Relaxed structures: Ca2Pt3Zn

One point defect at a time was put into Ca2Pt3Zn: Zn vacancy; Pt vacancy; O interstitial. The perfect cell has 24 atoms. Its lattice was held, and the atoms relaxed.

Ca2Pt3Zn (R-3m), relaxed in PBEsol:
{"group": "R-3m", "cell": {"a": 5.508, "c": 12.34}, "sites": [["Ca", "6c", 0, 0, 0.3751], ["Pt", "9d", 0, 0.5, 0.5], ["Zn", "3a", 0, 0, 0]]}

A neutral Zn vacancy in Ca2Pt3Zn (R-3m), 24-atom cell, relaxed in r2SCAN:
{"group": "R-3m", "cell": {"a": 11.114, "c": 12.361}, "sites": [["Ca", "6c", 0, 0, 0.3765], ["Ca", "18h", 0.0063, 0.5032, 0.626], ["Pt", "18g", 0, 0.2515, 0.5], ["Pt", "18h", 0.0812, 0.1625, 0.1717], ["Zn", "9e", 0, 0.5, 0]]}

A neutral Zn vacancy in Ca2Pt3Zn (R-3m), 24-atom cell, relaxed in PBEsol:
{"group": "R-3m", "cell": {"a": 11.016, "c": 12.34}, "sites": [["Ca", "6c", 0, 0, 0.3766], ["Ca", "18h", 0.006, 0.503, 0.6255], ["Pt", "18g", 0, 0.2513, 0.5], ["Pt", "18h", 0.0813, 0.1626, 0.1711], ["Zn", "9e", 0, 0.5, 0]]}

A neutral Pt vacancy in Ca2Pt3Zn (R-3m), 24-atom cell, relaxed in r2SCAN:
{"group": "C2/m", "cell": {"a": 10.444, "b": 11.114, "c": 7.626, "beta": 95.2}, "sites": [["Ca", "4i", 0.1201, 0, 0.3683], ["Ca", "4i", 0.1245, 0.5, 0.3784], ["Ca", "8j", 0.1257, 0.2526, 0.1239], ["Pt", "2b", 0, 0.5, 0], ["Pt", "4f", 0.25, 0.25, 0.5], ["Pt", "8j", 0.1276, 0.1229, 0.7489], ["Pt", "8j", 0.1278, 0.3746, 0.7531], ["Zn", "4h", 0, 0.2506, 0.5], ["Zn", "4i", 0.2475, 0, 0.9954]]}

A neutral Pt vacancy in Ca2Pt3Zn (R-3m), 24-atom cell, relaxed in PBEsol:
{"group": "C2/m", "cell": {"a": 10.399, "b": 11.016, "c": 7.574, "beta": 94.82}, "sites": [["Ca", "4i", 0.1208, 0, 0.3696], ["Ca", "4i", 0.1246, 0.5, 0.3785], ["Ca", "8j", 0.1253, 0.2526, 0.1237], ["Pt", "2b", 0, 0.5, 0], ["Pt", "4f", 0.25, 0.25, 0.5], ["Pt", "8j", 0.1276, 0.3745, 0.7533], ["Pt", "8j", 0.1277, 0.1228, 0.7483], ["Zn", "4h", 0, 0.2507, 0.5], ["Zn", "4i", 0.2468, 0, 0.9959]]}

A neutral O interstitial in Ca2Pt3Zn (R-3m), 24-atom cell, relaxed in r2SCAN:
25
Lattice="-5.5571 -3.2084 4.1202 -5.5571 3.2084 -4.1202 0 -6.4168 -4.1202" pbc="T T T"
Pt -5.527 -4.815 -6.157
Ca -8.37 -4.751 -4.676
Ca -2.775 -4.839 -4.637
Ca -5.534 0.032 -4.64
Zn -2.887 -1.783 -4.134
Zn -5.556 3.196 -4.109
Ca -5.589 -3.214 -3.63
Pt -8.364 -3.196 -2.243
Pt -9.753 -5.596 -2.09
Pt -6.986 -5.637 -2.145
Pt -4.193 -5.586 -2.11
Pt -1.389 -5.606 -2.074
Pt -2.756 -3.219 -2.057
Pt -6.945 -0.755 -2.136
Pt -5.525 -7.992 -2.011
Pt -4.175 -0.843 -2.002
Pt -1.372 -0.816 -1.905
Ca -5.458 -3.135 -0.52
Zn -2.798 -4.814 -0.039
O -7.49 -3.339 -0.014
Zn -5.56 0.003 -0.014
Ca -5.549 -6.376 0.493
Ca -2.716 -1.599 0.528
Ca -8.33 -1.477 0.493
Pt -4.141 -3.955 2.047

A neutral O interstitial in Ca2Pt3Zn (R-3m), 24-atom cell, relaxed in PBEsol:
25
Lattice="-5.508 -3.1801 4.1134 -5.508 3.1801 -4.1134 0 -6.3601 -4.1134" pbc="T T T"
Pt -5.485 -4.771 -6.151
Ca -8.294 -4.711 -4.668
Ca -2.751 -4.796 -4.633
Ca -5.484 0.03 -4.638
Zn -2.866 -1.775 -4.127
Zn -5.513 3.166 -4.107
Ca -5.539 -3.186 -3.62
Pt -8.277 -3.168 -2.215
Pt -6.919 -5.583 -2.133
Pt -1.379 -5.56 -2.07
Pt -9.667 -5.545 -2.091
Pt -4.151 -5.542 -2.103
Pt -6.883 -0.752 -2.127
Pt -5.479 -7.923 -2.013
Pt -2.73 -3.19 -2.05
Pt -4.137 -0.829 -2.007
Pt -1.367 -0.798 -1.926
Ca -5.397 -3.113 -0.53
Zn -2.771 -4.777 -0.033
O -7.419 -3.3 -0.014
Zn -5.513 0.001 -0.014
Ca -5.502 -6.32 0.497
Ca -2.695 -1.584 0.528
Ca -8.267 -1.456 0.504
Pt -4.107 -3.925 2.043
